Relaxed structures: Sc4SSe5

One point defect at a time was put into Sc4SSe5: Sc vacancy (next to 1 S and 5 Se); S-on-Se antisite (site 1 of 3). The perfect cell has 30 atoms. Its lattice was held, and the atoms relaxed.

A neutral Sc vacancy (next to 1 S and 5 Se) in Sc4SSe5 (C2/m), 30-atom cell, relaxed in r2SCAN:
29
Lattice="-1.8524 -3.8188 7.5103 -6.4533 -1.9094 -7.4833 8.3057 -5.7283 -0.027" pbc="T T T"
Se -1.253 -5.638 -6.2
Sc 1.254 -5.741 -5.674
Sc -1.688 -3.754 -4.339
Se -4.563 -3.647 -4.345
S 0.721 -7.642 -3.851
Sc -4.693 -5.943 -2.991
Se -2.081 -5.763 -2.545
Se -1.977 -1.902 -2.48
Se 3.214 -5.952 -1.979
Se -5.085 -3.583 -1.999
Sc 0.473 -9.512 -1.931
Sc 0.466 -5.768 -1.921
Sc 0.481 -1.901 -1.815
Se 0.259 -7.668 0.009
Se 0.128 -3.85 0.025
Se -8.094 -5.668 0.101
Se 5.175 -7.729 1.264
Se -3.127 -5.727 1.335
Sc -0.566 -5.734 1.772
Sc -0.617 -1.896 1.81
Se 2.065 -5.735 2.503
Sc 4.729 -5.73 2.941
Se 1.885 -9.733 3.185
Sc -3.543 -3.881 3.168
S -0.934 -7.613 3.746
S -0.935 -3.841 3.731
Sc 1.761 -7.422 4.507
Se 4.377 -7.608 4.939
Se 1.207 -5.721 6.337

A neutral Sc vacancy (next to 1 S and 5 Se) in Sc4SSe5 (C2/m), 30-atom cell, relaxed in PBEsol:
29
Lattice="-1.8151 -3.7505 7.3888 -6.3826 -1.8753 -7.3769 8.1977 -5.6257 -0.012" pbc="T T T"
Se -1.259 -5.536 -6.133
Sc 1.229 -5.632 -5.574
Sc -1.677 -3.696 -4.267
Se -4.499 -3.548 -4.303
S 0.726 -7.505 -3.782
Sc -4.66 -5.836 -2.976
Se -2.077 -5.66 -2.463
Se -1.984 -1.866 -2.407
Se -5.012 -3.496 -1.955
Sc 0.467 -9.352 -1.91
Se 3.18 -5.866 -1.92
Sc 0.46 -5.658 -1.896
Sc 0.479 -1.865 -1.809
Se 0.276 -7.531 0.014
Se 0.125 -3.778 0.022
Se -7.962 -5.57 0.091
Se 5.098 -7.588 1.224
Se -3.102 -5.626 1.278
Sc -0.565 -5.634 1.761
Sc -0.605 -1.864 1.785
Se 2.056 -5.63 2.409
Sc 4.673 -5.627 2.927
Se 1.878 -9.596 3.121
Sc -3.496 -3.803 3.115
S -0.911 -7.477 3.684
S -0.911 -3.772 3.666
Sc 1.723 -7.291 4.412
Se 4.31 -7.472 4.914
Se 1.219 -5.621 6.269

A neutral S-on-Se antisite (site 1 of 3) in Sc4SSe5 (C2/m), 30-atom cell, relaxed in r2SCAN:
{"group": "P-1", "cell": {"a": 8.627, "b": 10.064, "c": 10.09, "alpha": 65.28, "beta": 85.86, "gamma": 64.81}, "sites": [["S", "1a", 0, 0, 0], ["S", "1g", 0, 0.5, 0.5], ["S", "2i", 0.3326, 0.1658, 0.8343], ["Sc", "2i", 0.0012, 0.7615, 0.2445], ["Sc", "2i", 0.1041, 0.2951, 0.3624], ["Sc", "2i", 0.229, 0.3718, 0.9716], ["Sc", "2i", 0.3229, 0.9145, 0.0797], ["Sc", "2i", 0.3329, 0.4215, 0.5842], ["Sc", "2i", 0.4379, 0.9615, 0.6955], ["Se", "2i", 0.0991, 0.555, 0.1184], ["Se", "2i", 0.1095, 0.061, 0.6149], ["Se", "2i", 0.224, 0.6049, 0.7192], ["Se", "2i", 0.2336, 0.1122, 0.2145], ["Se", "2i", 0.3327, 0.6677, 0.3324], ["Se", "2i", 0.4326, 0.2212, 0.452], ["Se", "2i", 0.4419, 0.7286, 0.9476]]}

A neutral S-on-Se antisite (site 1 of 3) in Sc4SSe5 (C2/m), 30-atom cell, relaxed in PBEsol:
{"group": "P-1", "cell": {"a": 8.483, "b": 9.933, "c": 9.942, "alpha": 65.03, "beta": 85.83, "gamma": 64.79}, "sites": [["S", "1a", 0, 0, 0], ["S", "1g", 0, 0.5, 0.5], ["S", "2i", 0.3338, 0.1656, 0.8344], ["Sc", "2i", 0.0004, 0.2386, 0.755], ["Sc", "2i", 0.1052, 0.2977, 0.3626], ["Sc", "2i", 0.2281, 0.3692, 0.9715], ["Sc", "2i", 0.3243, 0.9147, 0.0791], ["Sc", "2i", 0.3318, 0.4209, 0.5851], ["Sc", "2i", 0.439, 0.964, 0.6957], ["Se", "2i", 0.1042, 0.5569, 0.1158], ["Se", "2i", 0.109, 0.058, 0.6141], ["Se", "2i", 0.2246, 0.6079, 0.7197], ["Se", "2i", 0.2285, 0.1103, 0.2174], ["Se", "2i", 0.3327, 0.6675, 0.3326], ["Se", "2i", 0.4378, 0.2232, 0.4493], ["Se", "2i", 0.4414, 0.7254, 0.947]]}
